Relaxed structures: SrNiAl2

In SrNiAl2, one Al atom in 16 was replaced by Si, Sn or Tl. All runs used one cell of 32 atoms, in which the atoms and the lattice relaxed.

SrNiAl2 (Cmcm), relaxed in r2SCAN+rVV10:
{"group": "Cmcm", "cell": {"a": 4.103, "b": 11.27, "c": 7.138}, "sites": [["Al", "8f", 0, 0.3141, 0.5629], ["Ni", "4c", 0, 0.223, 0.25], ["Sr", "4c", 0, 0.0426, 0.75]]}

Si substituting for Al in SrNiAl2 (Cmcm), 1 in 16, relaxed in r2SCAN:
32
Lattice="-8.1746 0 0 4.0873 0.0042 7.1155 4.0873 11.38 0.0065" pbc="T T T"
Al 2.044 9.248 0.45
Al -4.078 3.58 0.452
Al -0.009 3.58 0.452
Si -2.044 9.205 0.461
Ni -0.047 8.853 1.745
Ni 4.134 8.853 1.745
Sr -4.106 0.488 1.776
Sr 0.019 0.488 1.776
Ni 2.044 3.15 1.785
Ni -2.044 3.156 1.784
Sr -2.044 6.185 1.783
Sr 2.044 6.174 1.779
Al -4.087 3.566 3.117
Al 0 3.566 3.117
Al -2.044 9.288 3.104
Al 2.044 9.271 3.094
Al -2.044 2.113 4.007
Al 2.044 2.106 4.014
Al 0.006 7.828 4
Al 4.081 7.828 4
Ni -4.088 2.528 5.343
Ni 0 2.528 5.343
Sr -2.044 5.219 5.33
Sr 2.044 5.2 5.331
Ni -2.044 8.245 5.334
Ni 2.044 8.276 5.382
Sr 0.035 10.873 5.381
Sr 4.052 10.873 5.381
Al 2.044 2.116 6.675
Al -2.044 2.181 6.663
Al 0.01 7.791 6.673
Al 4.077 7.791 6.673

Si substituting for Al in SrNiAl2 (Cmcm), 1 in 16, relaxed in PBEsol:
32
Lattice="-8.1044 0 0 4.0522 0.0023 7.0871 4.0522 11.1857 0.0036" pbc="T T T"
Al -4.043 3.576 0.435
Al -0.01 3.576 0.435
Al 2.026 9.135 0.439
Si -2.026 9.074 0.454
Ni -0.046 8.709 1.737
Ni 4.099 8.709 1.737
Sr -4.073 0.494 1.764
Sr 0.021 0.494 1.764
Ni -2.026 3.101 1.774
Ni 2.026 3.099 1.777
Sr -2.026 6.094 1.779
Sr 2.026 6.088 1.772
Al -4.052 3.556 3.113
Al 0 3.556 3.113
Al -2.026 9.179 3.104
Al 2.026 9.157 3.088
Al -2.026 2.022 3.976
Al 2.026 2.014 3.984
Al 0.007 7.649 3.972
Al 4.045 7.649 3.972
Ni -4.053 2.484 5.319
Ni 0.001 2.484 5.319
Sr -2.026 5.113 5.307
Sr 2.026 5.097 5.307
Ni -2.026 8.096 5.312
Ni 2.026 8.131 5.36
Sr 0.038 10.667 5.36
Sr 4.014 10.667 5.36
Al -2.026 2.096 6.644
Al 2.026 2.027 6.658
Al 0.007 7.608 6.657
Al 4.045 7.608 6.657

Si substituting for Al in SrNiAl2 (Cmcm), 1 in 16, relaxed in r2SCAN+rVV10:
32
Lattice="-8.153 0 0 4.0765 0.0035 7.0956 4.0765 11.3137 0.0054" pbc="T T T"
Al -4.067 3.573 0.446
Al -0.009 3.573 0.446
Al 2.038 9.206 0.446
Si -2.038 9.162 0.458
Ni -0.046 8.805 1.74
Ni 4.123 8.805 1.74
Sr -4.096 0.487 1.769
Sr 0.02 0.487 1.769
Ni -2.038 3.139 1.778
Ni 2.038 3.133 1.78
Sr 2.038 6.141 1.774
Sr -2.038 6.151 1.779
Al -4.076 3.558 3.111
Al 0 3.558 3.111
Al -2.038 9.246 3.099
Al 2.038 9.228 3.088
Al -2.038 2.086 3.991
Al 2.038 2.079 3.999
Al 0.006 7.771 3.985
Al 4.07 7.771 3.985
Ni -4.077 2.511 5.327
Ni 0 2.511 5.327
Sr -2.038 5.185 5.314
Sr 2.038 5.167 5.315
Ni -2.038 8.193 5.319
Ni 2.038 8.225 5.367
Sr 0.036 10.806 5.366
Sr 4.041 10.806 5.366
Al -2.038 2.156 6.646
Al 2.038 2.09 6.659
Al 0.009 7.733 6.658
Al 4.067 7.733 6.658

Si substituting for Al in SrNiAl2 (Cmcm), 1 in 16, relaxed in HSE06:
32
Lattice="-8.1978 0 0 4.0989 0.002 7.1428 4.0989 11.2826 0.003" pbc="T T T"
Al 2.049 9.168 0.448
Al -4.088 3.55 0.451
Al -0.011 3.55 0.451
Si -2.049 9.123 0.458
Sr -4.119 0.467 1.781
Sr 0.02 0.467 1.781
Ni -2.049 3.126 1.788
Ni 2.049 3.119 1.791
Sr -2.049 6.113 1.789
Sr 2.049 6.102 1.786
Ni -0.048 8.769 1.752
Ni 4.147 8.769 1.752
Al -4.098 3.534 3.13
Al -0.001 3.534 3.13
Al -2.049 9.204 3.111
Al 2.049 9.191 3.104
Al -2.049 2.097 4.019
Al 2.049 2.089 4.026
Al 0.007 7.755 4.011
Al 4.092 7.755 4.011
Sr -2.049 5.196 5.349
Ni -4.099 2.506 5.362
Ni 0 2.506 5.362
Sr 2.049 5.169 5.351
Ni -2.049 8.183 5.352
Ni 2.049 8.21 5.402
Sr 0.035 10.792 5.397
Sr 4.064 10.792 5.397
Al 2.049 2.096 6.701
Al -2.049 2.176 6.686
Al 0.012 7.722 6.702
Al 4.087 7.722 6.702

Sn substituting for Al in SrNiAl2 (Cmcm), 1 in 16, relaxed in r2SCAN:
32
Lattice="-8.2358 0 0 4.1179 -0.0015 7.1732 4.1179 11.4009 -0.0023" pbc="T T T"
Sn -2.059 9.521 0.39
Al -4.115 3.559 0.461
Al -0.003 3.559 0.461
Al 2.059 9.229 0.464
Sr -4.093 0.507 1.803
Sr -0.025 0.507 1.803
Ni 2.059 3.147 1.791
Ni -2.059 3.156 1.793
Sr -2.059 6.21 1.767
Sr 2.059 6.174 1.816
Ni 0.024 8.825 1.819
Ni 4.094 8.825 1.819
Al -4.114 3.57 3.132
Al -0.004 3.57 3.132
Al 2.059 9.253 3.137
Al -2.059 9.269 3.172
Al -2.059 2.134 4.046
Al 2.059 2.132 4.034
Al 0.004 7.814 4.046
Al 4.114 7.814 4.046
Ni 2.059 8.171 5.345
Ni -4.116 2.547 5.382
Ni -0.002 2.547 5.382
Sr -2.059 5.215 5.37
Sr 2.059 5.18 5.377
Ni -2.059 8.253 5.385
Sr -0.032 10.92 5.353
Sr 4.149 10.92 5.353
Al 2.059 2.135 6.714
Al -2.059 2.172 6.709
Al -0.016 7.779 6.715
Al 4.134 7.779 6.715

Sn substituting for Al in SrNiAl2 (Cmcm), 1 in 16, relaxed in PBEsol:
32
Lattice="-8.1708 0 0 4.0854 -0.0006 7.1403 4.0854 11.1921 -0.001" pbc="T T T"
Al -4.085 3.549 0.447
Al 0 3.549 0.447
Sn -2.043 9.382 0.378
Al 2.043 9.111 0.45
Sr -4.057 0.517 1.795
Sr -0.028 0.517 1.795
Ni -2.043 3.1 1.786
Ni 2.043 3.094 1.785
Sr -2.043 6.108 1.766
Sr 2.043 6.082 1.809
Ni 0.02 8.673 1.81
Ni 4.065 8.673 1.81
Al -4.081 3.559 3.131
Al -0.004 3.559 3.131
Al 2.043 9.133 3.133
Al -2.043 9.146 3.162
Al -2.043 2.046 4.019
Al 2.043 2.044 4.004
Al 0.002 7.618 4.015
Al 4.083 7.618 4.015
Ni 2.043 8.024 5.322
Sr -0.035 10.702 5.326
Sr 4.12 10.702 5.326
Ni -4.084 2.498 5.358
Ni -0.002 2.498 5.358
Sr -2.043 5.098 5.351
Sr 2.043 5.071 5.355
Ni -2.043 8.093 5.359
Al -2.043 2.068 6.695
Al 2.043 2.05 6.694
Al -0.014 7.591 6.699
Al 4.1 7.591 6.699

Sn substituting for Al in SrNiAl2 (Cmcm), 1 in 16, relaxed in r2SCAN+rVV10:
32
Lattice="-8.2137 0 0 4.1068 -0.0008 7.1518 4.1068 11.3285 -0.0012" pbc="T T T"
Sn -2.053 9.469 0.387
Al -4.104 3.551 0.456
Al -0.003 3.551 0.456
Al 2.053 9.186 0.46
Sr -4.081 0.507 1.798
Sr -0.026 0.507 1.798
Ni -2.053 3.138 1.788
Ni 2.053 3.13 1.786
Sr 2.053 6.139 1.811
Sr -2.053 6.173 1.764
Ni 0.023 8.773 1.814
Ni 4.084 8.773 1.814
Al -4.103 3.561 3.127
Al -0.004 3.561 3.127
Al 2.053 9.208 3.131
Al -2.053 9.223 3.165
Al -2.053 2.107 4.032
Al 2.053 2.106 4.019
Al 0.003 7.75 4.031
Al 4.103 7.75 4.031
Ni 2.053 8.119 5.331
Sr -0.032 10.847 5.338
Sr 4.139 10.847 5.338
Ni -4.105 2.528 5.367
Ni -0.002 2.528 5.367
Sr 2.053 5.145 5.362
Sr -2.053 5.178 5.355
Ni -2.053 8.198 5.369
Al -2.053 2.141 6.694
Al 2.053 2.109 6.698
Al -0.016 7.718 6.7
Al 4.123 7.718 6.7

Sn substituting for Al in SrNiAl2 (Cmcm), 1 in 16, relaxed in HSE06:
32
Lattice="-8.2571 0 0 4.1286 -0.0006 7.2025 4.1286 11.3008 -0.001" pbc="T T T"
Sn -2.064 9.425 0.392
Al -4.124 3.529 0.462
Al -0.004 3.529 0.462
Al 2.064 9.151 0.463
Sr -4.102 0.485 1.813
Sr -0.027 0.485 1.813
Ni -2.064 3.125 1.801
Ni 2.064 3.115 1.799
Sr -2.064 6.136 1.778
Sr 2.064 6.104 1.824
Ni 0.024 8.744 1.825
Ni 4.104 8.744 1.825
Al -4.123 3.541 3.15
Al -0.005 3.541 3.15
Al 2.064 9.173 3.149
Al -2.064 9.191 3.184
Al 2.064 2.113 4.048
Al -2.064 2.114 4.062
Al 0.005 7.743 4.058
Al 4.123 7.743 4.058
Ni -4.126 2.528 5.406
Ni -0.003 2.528 5.406
Sr 2.064 5.15 5.399
Sr -2.064 5.191 5.394
Ni 2.064 8.107 5.363
Ni -2.064 8.192 5.405
Sr -0.029 10.839 5.38
Sr 4.157 10.839 5.38
Al 2.064 2.116 6.745
Al -2.064 2.161 6.739
Al -0.016 7.71 6.745
Al 4.144 7.71 6.745

Tl substituting for Al in SrNiAl2 (Cmcm), 1 in 16, relaxed in r2SCAN:
32
Lattice="-8.2475 0 0 4.1237 -0.0041 7.1945 4.1237 11.3678 -0.0064" pbc="T T T"
Tl -2.062 9.617 0.361
Al -4.124 3.541 0.46
Al 0.001 3.541 0.46
Al 2.062 9.204 0.46
Sr -4.092 0.496 1.809
Sr -0.032 0.496 1.809
Ni -2.062 3.139 1.797
Ni 2.062 3.133 1.793
Sr -2.062 6.194 1.763
Sr 2.062 6.151 1.817
Ni 0.05 8.777 1.848
Ni 4.074 8.777 1.848
Al -4.119 3.555 3.137
Al -0.005 3.555 3.137
Al -2.062 9.225 3.167
Al 2.062 9.218 3.155
Al 2.062 2.135 4.045
Al -2.062 2.127 4.057
Al -0.004 7.774 4.067
Al 4.128 7.774 4.067
Ni 2.062 8.118 5.335
Ni -4.122 2.54 5.394
Ni -0.002 2.54 5.394
Sr -2.062 5.193 5.39
Sr 2.062 5.169 5.397
Ni -2.062 8.226 5.402
Sr -0.044 10.894 5.351
Sr 4.167 10.894 5.351
Al -2.062 2.136 6.731
Al 2.062 2.13 6.731
Al -0.002 7.776 6.737
Al 4.126 7.776 6.737

Tl substituting for Al in SrNiAl2 (Cmcm), 1 in 16, relaxed in PBEsol:
32
Lattice="-8.1846 0 0 4.0923 -0.0029 7.1615 4.0923 11.1561 -0.0046" pbc="T T T"
Al -4.095 3.525 0.448
Al 0.002 3.525 0.448
Al 2.046 9.089 0.447
Tl -2.046 9.472 0.351
Sr -4.056 0.507 1.804
Sr -0.037 0.507 1.804
Ni -2.046 3.086 1.791
Ni 2.046 3.079 1.787
Sr -2.046 6.089 1.761
Sr 2.046 6.057 1.809
Ni 0.047 8.62 1.837
Ni 4.045 8.62 1.837
Al -4.087 3.543 3.136
Al -0.005 3.543 3.136
Al -2.046 9.095 3.154
Al 2.046 9.099 3.153
Al -2.046 2.041 4.032
Al 2.046 2.05 4.016
Al -0.004 7.575 4.035
Al 4.097 7.575 4.035
Ni 2.046 7.973 5.313
Sr -0.051 10.674 5.322
Sr 4.143 10.674 5.322
Ni -4.09 2.489 5.372
Ni -0.002 2.489 5.372
Sr -2.046 5.074 5.372
Sr 2.046 5.058 5.375
Ni -2.046 8.066 5.376
Al -2.046 2.034 6.716
Al 2.046 2.044 6.713
Al -0.001 7.588 6.718
Al 4.093 7.588 6.718

Tl substituting for Al in SrNiAl2 (Cmcm), 1 in 16, relaxed in r2SCAN+rVV10:
32
Lattice="-8.2235 0 0 4.1117 -0.0032 7.1744 4.1117 11.2956 -0.005" pbc="T T T"
Tl -2.056 9.563 0.359
Al -4.113 3.532 0.456
Al 0.001 3.532 0.456
Al 2.056 9.162 0.456
Sr -4.08 0.495 1.804
Sr -0.032 0.495 1.804
Ni -2.056 3.122 1.793
Ni 2.056 3.115 1.789
Sr 2.056 6.117 1.813
Sr -2.056 6.157 1.76
Ni 0.048 8.724 1.842
Ni 4.063 8.724 1.842
Al -4.106 3.547 3.133
Al -0.005 3.547 3.133
Al 2.056 9.174 3.15
Al -2.056 9.18 3.16
Al -2.056 2.1 4.044
Al 2.056 2.108 4.031
Al -0.005 7.711 4.052
Al 4.116 7.711 4.052
Ni 2.056 8.069 5.323
Sr -0.044 10.822 5.337
Sr 4.155 10.822 5.337
Ni -4.11 2.522 5.38
Ni -0.002 2.522 5.38
Sr 2.056 5.134 5.383
Sr -2.056 5.156 5.377
Ni -2.056 8.173 5.387
Al -2.056 2.106 6.717
Al 2.056 2.103 6.717
Al -0.003 7.716 6.722
Al 4.115 7.716 6.722

Tl substituting for Al in SrNiAl2 (Cmcm), 1 in 16, relaxed in HSE06:
32
Lattice="-8.2753 0 0 4.1376 -0.0032 7.2251 4.1376 11.2634 -0.005" pbc="T T T"
Tl -2.069 9.51 0.366
Al -4.138 3.509 0.462
Al 0.001 3.509 0.462
Al 2.069 9.116 0.459
Sr -4.102 0.472 1.819
Sr -0.036 0.472 1.819
Ni -2.069 3.107 1.806
Ni 2.069 3.102 1.802
Sr -2.069 6.121 1.774
Sr 2.069 6.081 1.825
Ni 0.054 8.697 1.857
Ni 4.084 8.697 1.857
Al -4.132 3.525 3.154
Al -0.006 3.525 3.154
Al -2.069 9.144 3.181
Al 2.069 9.13 3.167
Al -2.069 2.106 4.074
Al 2.069 2.115 4.06
Al -0.005 7.706 4.082
Al 4.142 7.706 4.082
Ni 2.069 8.047 5.35
Ni -4.136 2.522 5.419
Ni -0.002 2.522 5.419
Sr 2.069 5.139 5.419
Sr -2.069 5.164 5.417
Ni -2.069 8.155 5.424
Sr -0.043 10.811 5.376
Sr 4.181 10.811 5.376
Al -2.069 2.113 6.764
Al 2.069 2.111 6.764
Al -0.002 7.709 6.766
Al 4.14 7.709 6.766
